Computed properties of TlInPAs (Pmm2)

The starting structure is that of InAs (F-43m), with 1/2 of the As replaced by P and 1/2 of the In replaced by Tl in one ordered arrangement.

Structure relaxed by PBE in the program VASP. Relaxed separately: the machine-learned potential PET-OMat-S, r2SCAN (GPAW) and PBEsol+D3 (GPAW).

Computing times, on virtual CPUs of a shared server
Method | k-points | One run
PBE (VASP) | 7×7×5 | not given
PBEsol+D3 (GPAW) | 7×7×5 | 48 s on 2 CPUs
r2SCAN (GPAW) | 7×7×5 | 2.4 min on 2 CPUs
PET-OMat-S | n/a | under 1 s on 1 CPU
One run is the wall time to compute the 4-atom cell from scratch, at fixed geometry with those k-points, plus any analysis of its bands, orbitals and charges, which differs between methods.

The formation energy's elemental references include orthorhombic P.

The crystal is orthorhombic (Pmm2). Its primitive cell in fractional coordinates:
a, b, c = 4.342, 4.358, 6.159 Å; α, β, γ = 90°, 90°, 90°
P 0 0 0.0072
As 0.5 0.5 0.4923
In 0.5 0 0.2415
Tl 0 0.5 0.759

Tl has 2 As at 2.72 and 2 P at 2.66 Å; In has 2 As at 2.67 and 2 P at 2.61 Å.

At 0 K, PBE finds no imaginary vibration at the zone centre.

Property | PBE | PET-OMat-S | r2SCAN | PBEsol+D3
Formation energy (eV/atom) | −0.026 | −0.026 | −0.150 | −0.017
Volume per atom (Å³) | 29.14 | 29.18 | 27.95 | 26.98
Bulk modulus (GPa) | 47 | 46 | n/a | n/a
Highest TO phonon at Γ (cm⁻¹) | 275 | 274 | n/a | n/a

It has no band gap in PBE.